Relaxed structures: SrY2O4

In SrY2O4, a fraction x of the Sr atoms was replaced by Ca. Every composition used one cell of 14 atoms with 2 of these sites, and the atoms and the lattice relaxed.

SrY2O4 (Fd-3m), relaxed in HSE06 (VASP):
{"group": "Fd-3m", "origin": 2, "cell": {"a": 9.762}, "sites": [["O", "32e", 0.0171, 0.0171, 0.7329], ["Sr", "8a", 0.125, 0.125, 0.125], ["Y", "16d", 0, 0, 0.5]]}

SrY2O4 (Fd-3m), relaxed in PBEsol (GPAW):
{"group": "Fd-3m", "origin": 2, "cell": {"a": 9.709}, "sites": [["O", "32e", 0.0171, 0.0171, 0.7329], ["Sr", "8a", 0.125, 0.125, 0.125], ["Y", "16d", 0, 0, 0.5]]}

SrY2O4 (Fd-3m), relaxed in LDA (Quantum ESPRESSO):
{"group": "Fd-3m", "origin": 2, "cell": {"a": 9.629}, "sites": [["O", "32e", 0.0167, 0.0167, 0.7333], ["Sr", "8a", 0.125, 0.125, 0.125], ["Y", "16d", 0, 0, 0.5]]}

SrY2O4 (Fd-3m), relaxed in LAK (VASP):
{"group": "Fd-3m", "origin": 2, "cell": {"a": 9.865}, "sites": [["O", "32e", 0.017, 0.017, 0.733], ["Sr", "8a", 0.125, 0.125, 0.125], ["Y", "16d", 0, 0, 0.5]]}

SrY2O4 (Fd-3m), relaxed in OFR2 (VASP):
{"group": "Fd-3m", "origin": 2, "cell": {"a": 9.726}, "sites": [["O", "32e", 0.017, 0.017, 0.733], ["Sr", "8a", 0.125, 0.125, 0.125], ["Y", "16d", 0, 0, 0.5]]}

SrY2O4 (Fd-3m), relaxed in BLYP (SIESTA):
{"group": "Fd-3m", "origin": 2, "cell": {"a": 9.934}, "sites": [["O", "32e", 0.0169, 0.0169, 0.7331], ["Sr", "8a", 0.125, 0.125, 0.125], ["Y", "16d", 0, 0, 0.5]]}

SrCaY4O8 (F-43m), relaxed in PBEsol (GPAW):
{"group": "F-43m", "cell": {"a": 9.624}, "sites": [["Ca", "4c", 0.25, 0.25, 0.25], ["O", "16e", 0.112, 0.112, 0.112], ["O", "16e", 0.1423, 0.1423, 0.6423], ["Sr", "4b", 0, 0, 0.5], ["Y", "16e", 0.1252, 0.1252, 0.8748]]}

SrCaY4O8 (F-43m), relaxed in LDA (Quantum ESPRESSO):
{"group": "F-43m", "cell": {"a": 9.544}, "sites": [["Ca", "4c", 0.25, 0.25, 0.25], ["O", "16e", 0.1125, 0.1125, 0.1125], ["O", "16e", 0.1419, 0.1419, 0.6419], ["Sr", "4b", 0, 0, 0.5], ["Y", "16e", 0.1252, 0.1252, 0.8748]]}

SrCaY4O8 (F-43m), relaxed in LAK (VASP):
{"group": "F-43m", "cell": {"a": 9.777}, "sites": [["Ca", "4c", 0.25, 0.25, 0.25], ["O", "16e", 0.112, 0.112, 0.112], ["O", "16e", 0.1422, 0.1422, 0.6422], ["Sr", "4b", 0, 0, 0.5], ["Y", "16e", 0.1252, 0.1252, 0.8748]]}

SrCaY4O8 (F-43m), relaxed in OFR2 (VASP):
{"group": "F-43m", "cell": {"a": 9.639}, "sites": [["Ca", "4c", 0.25, 0.25, 0.25], ["O", "16e", 0.1122, 0.1122, 0.1122], ["O", "16e", 0.1421, 0.1421, 0.6421], ["Sr", "4b", 0, 0, 0.5], ["Y", "16e", 0.1252, 0.1252, 0.8748]]}

SrCaY4O8 (F-43m), relaxed in BLYP (SIESTA):
{"group": "F-43m", "cell": {"a": 9.844}, "sites": [["Ca", "4c", 0.25, 0.25, 0.25], ["O", "16e", 0.1121, 0.1121, 0.1121], ["O", "16e", 0.1421, 0.1421, 0.6421], ["Sr", "4b", 0, 0, 0.5], ["Y", "16e", 0.1253, 0.1253, 0.8747]]}

CaY2O4 (Fd-3m), relaxed in HSE06 (VASP):
{"group": "Fd-3m", "origin": 2, "cell": {"a": 9.589}, "sites": [["Ca", "8a", 0.125, 0.125, 0.125], ["O", "32e", 0.0134, 0.0134, 0.7366], ["Y", "16d", 0, 0, 0.5]]}

CaY2O4 (Fd-3m), relaxed in LDA (Quantum ESPRESSO):
{"group": "Fd-3m", "origin": 2, "cell": {"a": 9.455}, "sites": [["Ca", "8a", 0.125, 0.125, 0.125], ["O", "32e", 0.0127, 0.0127, 0.7373], ["Y", "16d", 0, 0, 0.5]]}

CaY2O4 (Fd-3m), relaxed in OFR2 (VASP):
{"group": "Fd-3m", "origin": 2, "cell": {"a": 9.548}, "sites": [["Ca", "8a", 0.125, 0.125, 0.125], ["O", "32e", 0.013, 0.013, 0.737], ["Y", "16d", 0, 0, 0.5]]}
